Relaxed structures: ZrC

In ZrC, every Zr atom was replaced by Ti or Hf. Each began in the structure of ZrC, and the atoms and the lattice relaxed within its symmetry.

TiC (Fm-3m), relaxed in MS2 (GPAW):
{"group": "Fm-3m", "cell": {"a": 4.327}, "sites": [["C", "4b", 0, 0, 0.5], ["Ti", "4a", 0, 0, 0]]}

HfC (Fm-3m), relaxed in MS2 (GPAW):
{"group": "Fm-3m", "cell": {"a": 4.623}, "sites": [["C", "4b", 0, 0, 0.5], ["Hf", "4a", 0, 0, 0]]}

TiC (Fm-3m), held on the lattice of ZrC, relaxed in MS2 (GPAW):
{"group": "Fm-3m", "cell": {"a": 4.692}, "sites": [["C", "4b", 0, 0, 0.5], ["Ti", "4a", 0, 0, 0]]}
